Relaxed structures: HfW2

In HfW2, one W atom in 24 (6-fold site) was replaced by Mn, Ta or Re. All runs used one cell of 36 atoms, in which the atoms and the lattice relaxed.

Mn substituting for W (6-fold site) in HfW2 (P63/mmc), 1 in 24, relaxed in r2SCAN:
{"group": "P-31m", "cell": {"a": 9.321, "c": 8.625}, "sites": [["Hf", "6k", 0, 0.3319, 0.4395], ["Hf", "6k", 0, 0.333, 0.0598], ["Mn", "1a", 0, 0, 0], ["W", "1b", 0, 0, 0.5], ["W", "2c", "1/3", "2/3", 0], ["W", "2d", "1/3", "2/3", 0.5], ["W", "6k", 0, 0.1669, 0.7564], ["W", "12l", 0.1631, 0.4957, 0.7501]]}

Mn substituting for W (6-fold site) in HfW2 (P63/mmc), 1 in 24, relaxed in PBEsol:
{"group": "P-31m", "cell": {"a": 9.273, "c": 8.565}, "sites": [["Hf", "6k", 0, 0.3319, 0.5603], ["Hf", "6k", 0, 0.3327, 0.9404], ["Mn", "1a", 0, 0, 0], ["W", "1b", 0, 0, 0.5], ["W", "2c", "1/3", "2/3", 0], ["W", "2d", "1/3", "2/3", 0.5], ["W", "6k", 0, 0.1669, 0.2435], ["W", "12l", 0.1631, 0.4958, 0.2499]]}

Mn substituting for W (6-fold site) in HfW2 (P63/mmc), 1 in 24, relaxed in HSE06:
{"group": "P-31m", "cell": {"a": 9.316, "c": 8.631}, "sites": [["Hf", "6k", 0, 0.3317, 0.5608], ["Hf", "6k", 0, 0.3344, 0.9398], ["Mn", "1a", 0, 0, 0], ["W", "1b", 0, 0, 0.5], ["W", "2c", "1/3", "2/3", 0], ["W", "2d", "1/3", "2/3", 0.5], ["W", "6k", 0, 0.1668, 0.2426], ["W", "12l", 0.1631, 0.4957, 0.2501]]}

Ta substituting for W (6-fold site) in HfW2 (P63/mmc), 1 in 24, relaxed in r2SCAN:
{"group": "P-31m", "cell": {"a": 9.352, "c": 8.685}, "sites": [["Hf", "6k", 0, 0.3341, 0.5605], ["Hf", "6k", 0, 0.3342, 0.9391], ["Ta", "1a", 0, 0, 0], ["W", "1b", 0, 0, 0.5], ["W", "2c", "1/3", "2/3", 0], ["W", "2d", "1/3", "2/3", 0.5], ["W", "6k", 0, 0.1707, 0.2528], ["W", "12l", 0.1637, 0.4971, 0.2501]]}

Ta substituting for W (6-fold site) in HfW2 (P63/mmc), 1 in 24, relaxed in PBEsol:
{"group": "P-31m", "cell": {"a": 9.299, "c": 8.636}, "sites": [["Hf", "6k", 0, 0.334, 0.5604], ["Hf", "6k", 0, 0.3343, 0.9391], ["Ta", "1a", 0, 0, 0], ["W", "1b", 0, 0, 0.5], ["W", "2c", "1/3", "2/3", 0], ["W", "2d", "1/3", "2/3", 0.5], ["W", "6k", 0, 0.1706, 0.2526], ["W", "12l", 0.1638, 0.4972, 0.2501]]}

Ta substituting for W (6-fold site) in HfW2 (P63/mmc), 1 in 24, relaxed in HSE06:
{"group": "P-31m", "cell": {"a": 9.346, "c": 8.689}, "sites": [["Hf", "6k", 0, 0.3342, 0.5606], ["Hf", "6k", 0, 0.3342, 0.939], ["Ta", "1a", 0, 0, 0], ["W", "1b", 0, 0, 0.5], ["W", "2c", "1/3", "2/3", 0], ["W", "2d", "1/3", "2/3", 0.5], ["W", "6k", 0, 0.1709, 0.253], ["W", "12l", 0.1637, 0.497, 0.2501]]}

Re substituting for W (6-fold site) in HfW2 (P63/mmc), 1 in 24, relaxed in r2SCAN:
{"group": "P-31m", "cell": {"a": 9.332, "c": 8.668}, "sites": [["Hf", "6k", 0, 0.3328, 0.4397], ["Hf", "6k", 0, 0.3329, 0.0599], ["Re", "1a", 0, 0, 0], ["W", "1b", 0, 0, 0.5], ["W", "2c", "1/3", "2/3", 0], ["W", "2d", "1/3", "2/3", 0.5], ["W", "6k", 0, 0.1691, 0.7514], ["W", "12l", 0.1634, 0.4966, 0.75]]}

Re substituting for W (6-fold site) in HfW2 (P63/mmc), 1 in 24, relaxed in PBEsol:
{"group": "P-31m", "cell": {"a": 9.287, "c": 8.604}, "sites": [["Hf", "6k", 0, 0.3328, 0.9402], ["Hf", "6k", 0, 0.3328, 0.5601], ["Re", "1a", 0, 0, 0], ["W", "1b", 0, 0, 0.5], ["W", "2c", "1/3", "2/3", 0], ["W", "2d", "1/3", "2/3", 0.5], ["W", "6k", 0, 0.1691, 0.2486], ["W", "12l", 0.1634, 0.4967, 0.25]]}

Re substituting for W (6-fold site) in HfW2 (P63/mmc), 1 in 24, relaxed in HSE06:
{"group": "P-31m", "cell": {"a": 9.318, "c": 8.695}, "sites": [["Hf", "6k", 0, 0.3328, 0.5606], ["Hf", "6k", 0, 0.333, 0.9397], ["Re", "1a", 0, 0, 0], ["W", "1b", 0, 0, 0.5], ["W", "2c", "1/3", "2/3", 0], ["W", "2d", "1/3", "2/3", 0.5], ["W", "6k", 0, 0.1691, 0.2483], ["W", "12l", 0.1635, 0.4966, 0.25]]}
